Ga3Al2As4Sb (R3m)

The starting structure is that of GaAs (F-43m), with 1/5 of the As replaced by Sb and 2/5 of the Ga replaced by Al in one ordered arrangement.

How was it computed?
PBEsol: plane-wave DFT (VASP), gave the structure
PET-MAD-S 1.6: machine-learned potential, relaxed for itself

Computing times, on virtual CPUs of a shared server
Method | k-points | One run
PBEsol (VASP) | 7×7×7 | 4.9 min on 1 CPU
PET-MAD-S 1.6 | n/a | under 1 s on 1 CPU
One run is the wall time to compute the 10-atom cell from scratch, at fixed geometry with those k-points, plus any analysis of its bands, orbitals and charges, which differs between methods.

Where are the atoms?
The crystal is trigonal (R3m). Its primitive cell in POSCAR format:
Ga3Al2As4Sb
1.0
4.0784 0 0
-2.0392 -3.532 0
0 2.3546 -16.675
Al Ga As Sb
2 3 4 1
Direct
0.3982 0.7964 0.1946
0.2037 0.4074 0.6111
0 0.0001 0.0001
0.7965 0.5931 0.3896
0.6019 0.2038 0.8057
0.0493 0.0985 0.1478
0.4474 0.8949 0.3423
0.2528 0.5056 0.7584
0.651 0.3019 0.9529
0.8492 0.6984 0.5476

What does the calculation predict?
Property | PBEsol | PET-MAD-S 1.6
Formation energy (eV/atom) | −0.274 | −0.424
Volume per atom (Å³) | 24.02 | 24.12
Bulk modulus (GPa) | 65 | 61
Shear modulus (GPa) | 32 | 37
Highest TO phonon at Γ (cm⁻¹) | 371 | 372

It has no band gap in PBEsol.

What is known of its stability?
At 0 K, PBEsol finds no imaginary vibration at the zone centre.